Crystal record: Ta4BC (P4/mbm)

Ta4BC was built from Cr2B (I4/mcm) by making a 2 + 2 superlattice of B and C (001) planes, then replacing Cr by Ta.

We optimised the atoms and lattice with plane-wave r2SCAN, keeping the symmetry. For comparison we relaxed it with the hybrid HSE06, PBEsol and the machine-learned potential PET-OMat-S.

Computing times, on virtual CPUs of a shared AMD EPYC server
Method | k-points | One run
r2SCAN | 7×7×4 | 2.5 min on 1 CPU
PBEsol | 7×7×4 | 87 s on 1 CPU
r2SCAN+rVV10 | 7×7×4 | 1.8 min on 6 CPUs
HSE06 | 7×7×4 | 79 s on 16 CPUs
HSE12s | 7×7×4 | 73 s on 16 CPUs
PET-OMat-S | n/a | under 1 s on 1 CPU
One run is the wall time to compute the 24-atom cell from scratch, at fixed geometry with those k-points, plus any analysis of its bands, orbitals and charges, which differs between methods.

The formation energy's elemental references include diamond-cubic C. HSE06 tends to make a metal's bands too wide and its moments too large, so a GGA is often nearer to measurement. The density of states is a broadened average over interpolated bands, and can be 20% or more from the value at the Fermi level itself.

data_Ta4BC
_symmetry_space_group_name_H-M 'P4/mbm'
_symmetry_Int_Tables_number 127
_cell_length_a 5.665
_cell_length_b 5.665
_cell_length_c 9.905
_cell_angle_alpha 90
_cell_angle_beta 90
_cell_angle_gamma 90
loop_
_atom_site_label
_atom_site_fract_x
_atom_site_fract_y
_atom_site_fract_z
C1 0 0 0.3655
B1 0 0 0.1109
Ta1 0.1707 0.3293 0.2503
Ta2 0.3342 0.1658 0
Ta3 0.3258 0.1742 0.5

At 0 K, PBEsol finds no imaginary vibration at the zone centre.

Property | r2SCAN | HSE06 | PBEsol | PET-OMat-S
Formation energy (eV/atom) | −0.398 | n/a | −0.385 | −0.349
Volume per atom (Å³) | 13.25 | 13.21 | 13.03 | 13.46
Bulk modulus (GPa) | 268 | n/a | 274 | 262
Density of states within 0.4 eV of E_F (states/eV per atom) | 0.43 | 0.36 | 0.45 | n/a
Shear modulus (GPa) | 173 | n/a | 173 | 158
Debye temperature from elasticity (K) | 464 | n/a | 463 | 446
Highest phonon at Γ (cm⁻¹) | n/a | n/a | 604 | 592

It has no band gap in r2SCAN, and the states at the Fermi level are mainly Ta d. It has none in HSE06 or HSE12s either.